Relaxed structures: NbWO4

In NbWO4, every W atom was replaced by Ti, Mo or Ta. Each began in the structure of NbWO4, and the atoms and the lattice relaxed within its symmetry.

NbTiO4 (Pmn21), unstable to distortion according to a learned potential, relaxed in r2SCAN (VASP):
{"group": "Pmn2_1", "cell": {"a": 2.962, "b": 9.497, "c": 4.748}, "sites": [["Nb", "2a", 0, 0.8669, 0.0072], ["O", "2a", 0, 0.0235, 0.7191], ["O", "2a", 0, 0.2332, 0.2891], ["O", "2a", 0, 0.5241, 0.6826], ["O", "2a", 0, 0.7194, 0.302], ["Ti", "2a", 0, 0.3827, 0]]}

NbMoO4 (Pmn21), relaxed in PBEsol (Quantum ESPRESSO):
{"group": "Pmn2_1", "cell": {"a": 2.795, "b": 9.826, "c": 4.91}, "sites": [["Mo", "2a", 0, 0.3784, 0.998], ["Nb", "2a", 0, 0.8721, 0.0012], ["O", "2a", 0, 0.0184, 0.7114], ["O", "2a", 0, 0.2344, 0.2839], ["O", "2a", 0, 0.5173, 0.7181], ["O", "2a", 0, 0.7292, 0.2874]]}

NbMoO4 (Pmn21), relaxed in PBE (VASP):
{"group": "Pmn2_1", "cell": {"a": 2.84, "b": 9.896, "c": 4.949}, "sites": [["Mo", "2a", 0, 0.3786, 0.998], ["Nb", "2a", 0, 0.8718, 0.0025], ["O", "2a", 0, 0.0186, 0.7077], ["O", "2a", 0, 0.2326, 0.2859], ["O", "2a", 0, 0.5176, 0.7186], ["O", "2a", 0, 0.7301, 0.2873]]}

NbTaO4 (Pmn21), unstable to distortion according to a learned potential, relaxed in PBE (VASP):
{"group": "Pmn2_1", "cell": {"a": 2.92, "b": 9.956, "c": 4.969}, "sites": [["Nb", "2a", 0, 0.8773, 0.9972], ["O", "2a", 0, 0.0206, 0.7182], ["O", "2a", 0, 0.234, 0.2857], ["O", "2a", 0, 0.5194, 0.7027], ["O", "2a", 0, 0.7245, 0.2921], ["Ta", "2a", 0, 0.3731, 0.004]]}

NbTiO4 (Pmn21), held on the lattice of NbWO4, relaxed in r2SCAN (VASP):
{"group": "Pmn2_1", "cell": {"a": 2.778, "b": 9.948, "c": 4.966}, "sites": [["Nb", "2a", 0, 0.8699, 0.0114], ["O", "2a", 0, 0.021, 0.7334], ["O", "2a", 0, 0.2342, 0.2878], ["O", "2a", 0, 0.5272, 0.6651], ["O", "2a", 0, 0.7217, 0.2952], ["Ti", "2a", 0, 0.3735, 0.0071]]}

NbTiO4 (Pmn21), held on the lattice of NbWO4, relaxed in PBEsol (Quantum ESPRESSO):
{"group": "Pmn2_1", "cell": {"a": 2.764, "b": 9.925, "c": 4.95}, "sites": [["Nb", "2a", 0, 0.8698, 0.0126], ["O", "2a", 0, 0.0209, 0.7329], ["O", "2a", 0, 0.2339, 0.2874], ["O", "2a", 0, 0.5274, 0.6643], ["O", "2a", 0, 0.7217, 0.2938], ["Ti", "2a", 0, 0.3727, 0.0089]]}

NbTiO4 (Pmn21), held on the lattice of NbWO4, relaxed in PBE (VASP):
{"group": "Pmn2_1", "cell": {"a": 2.799, "b": 10.001, "c": 4.991}, "sites": [["Nb", "2a", 0, 0.8704, 0.0148], ["O", "2a", 0, 0.0207, 0.7323], ["O", "2a", 0, 0.2326, 0.2893], ["O", "2a", 0, 0.5298, 0.6589], ["O", "2a", 0, 0.7233, 0.2925], ["Ti", "2a", 0, 0.3698, 0.0121]]}
